Relaxed structures: CsOsBr6

In CsOsBr6 at 1 GPa, every Cs atom was replaced by Li, Na, K or Rb. Each began in the structure of CsOsBr6, and the atoms and the lattice relaxed at 1 GPa within its symmetry.

CsOsBr6 (R-3m), at 1 GPa, spin-polarized, relaxed in GAM (VASP):
{"group": "R-3m", "cell": {"a": 7.172, "c": 19.338}, "sites": [["Br", "18h", 0.0066, 0.5033, 0.0928], ["Cs", "3a", 0, 0, 0], ["Os", "3b", 0, 0, 0.5]]}

LiOsBr6 (R-3m), at 1 GPa, spin-polarized, relaxed in HSE06 (VASP):
{"group": "R-3m", "cell": {"a": 6.991, "c": 19.092}, "sites": [["Br", "18h", 0.0047, 0.5023, 0.0921], ["Li", "3a", 0, 0, 0], ["Os", "3b", 0, 0, 0.5]]}

LiOsBr6 (R-3m), at 1 GPa, spin-polarized, relaxed in PBEsol (VASP):
{"group": "R-3m", "cell": {"a": 6.796, "c": 18.559}, "sites": [["Br", "18h", 0.0036, 0.5018, 0.9102], ["Li", "3a", 0, 0, 0], ["Os", "3b", 0, 0, 0.5]]}

LiOsBr6 (R-3m), at 1 GPa, spin-polarized, relaxed in r2SCAN (VASP):
{"group": "R-3m", "cell": {"a": 6.963, "c": 18.975}, "sites": [["Br", "18h", 0.0019, 0.501, 0.0914], ["Li", "3a", 0, 0, 0], ["Os", "3b", 0, 0, 0.5]]}

LiOsBr6 (R-3m), at 1 GPa, spin-polarized, relaxed in GAM (VASP):
{"group": "R-3m", "cell": {"a": 7.02, "c": 19.141}, "sites": [["Br", "18h", 0.0024, 0.5012, 0.0913], ["Li", "3a", 0, 0, 0], ["Os", "3b", 0, 0, 0.5]]}

NaOsBr6 (R-3m), at 1 GPa, spin-polarized, relaxed in HSE06 (VASP):
{"group": "R-3m", "cell": {"a": 7.011, "c": 19.123}, "sites": [["Br", "18h", 0.0053, 0.5026, 0.0923], ["Na", "3a", 0, 0, 0], ["Os", "3b", 0, 0, 0.5]]}

NaOsBr6 (R-3m), at 1 GPa, spin-polarized, relaxed in PBEsol (VASP):
{"group": "R-3m", "cell": {"a": 6.832, "c": 18.598}, "sites": [["Br", "18h", 0.0026, 0.5013, 0.9099], ["Na", "3a", 0, 0, 0], ["Os", "3b", 0, 0, 0.5]]}

NaOsBr6 (R-3m), at 1 GPa, spin-polarized, relaxed in r2SCAN (VASP):
{"group": "R-3m", "cell": {"a": 6.978, "c": 18.991}, "sites": [["Br", "18h", 0.0023, 0.5012, 0.0915], ["Na", "3a", 0, 0, 0], ["Os", "3b", 0, 0, 0.5]]}

NaOsBr6 (R-3m), at 1 GPa, spin-polarized, relaxed in GAM (VASP):
{"group": "R-3m", "cell": {"a": 7.046, "c": 19.17}, "sites": [["Br", "18h", 0.003, 0.5015, 0.0916], ["Na", "3a", 0, 0, 0], ["Os", "3b", 0, 0, 0.5]]}

KOsBr6 (R-3m), at 1 GPa, spin-polarized, relaxed in HSE06 (VASP):
{"group": "R-3m", "cell": {"a": 7.056, "c": 19.186}, "sites": [["Br", "18h", 0.0067, 0.5033, 0.0927], ["K", "3a", 0, 0, 0], ["Os", "3b", 0, 0, 0.5]]}

KOsBr6 (R-3m), at 1 GPa, spin-polarized, relaxed in PBEsol (VASP):
{"group": "R-3m", "cell": {"a": 6.887, "c": 18.65}, "sites": [["Br", "18h", 0.0009, 0.5005, 0.9094], ["K", "3a", 0, 0, 0], ["Os", "3b", 0, 0, 0.5]]}

KOsBr6 (R-3m), at 1 GPa, spin-polarized, relaxed in r2SCAN (VASP):
{"group": "R-3m", "cell": {"a": 7.011, "c": 19.026}, "sites": [["Br", "18h", 0.0033, 0.5016, 0.0918], ["K", "3a", 0, 0, 0], ["Os", "3b", 0, 0, 0.5]]}

KOsBr6 (R-3m), at 1 GPa, spin-polarized, relaxed in GAM (VASP):
{"group": "R-3m", "cell": {"a": 7.085, "c": 19.215}, "sites": [["Br", "18h", 0.004, 0.502, 0.0919], ["K", "3a", 0, 0, 0], ["Os", "3b", 0, 0, 0.5]]}

RbOsBr6 (R-3m), at 1 GPa, spin-polarized, relaxed in HSE06 (VASP):
{"group": "R-3m", "cell": {"a": 7.087, "c": 19.229}, "sites": [["Br", "18h", 0.0077, 0.5038, 0.093], ["Os", "3b", 0, 0, 0.5], ["Rb", "3a", 0, 0, 0]]}

RbOsBr6 (R-3m), at 1 GPa, spin-polarized, relaxed in PBEsol (VASP):
{"group": "R-3m", "cell": {"a": 6.917, "c": 18.685}, "sites": [["Br", "18h", 0, 0.5, 0.9091], ["Os", "3b", 0, 0, 0.5], ["Rb", "3a", 0, 0, 0]]}

RbOsBr6 (R-3m), at 1 GPa, spin-polarized, relaxed in r2SCAN (VASP):
{"group": "R-3m", "cell": {"a": 7.038, "c": 19.054}, "sites": [["Br", "18h", 0.004, 0.502, 0.092], ["Os", "3b", 0, 0, 0.5], ["Rb", "3a", 0, 0, 0]]}

RbOsBr6 (R-3m), at 1 GPa, spin-polarized, relaxed in GAM (VASP):
{"group": "R-3m", "cell": {"a": 7.109, "c": 19.245}, "sites": [["Br", "18h", 0.0047, 0.5023, 0.0922], ["Os", "3b", 0, 0, 0.5], ["Rb", "3a", 0, 0, 0]]}
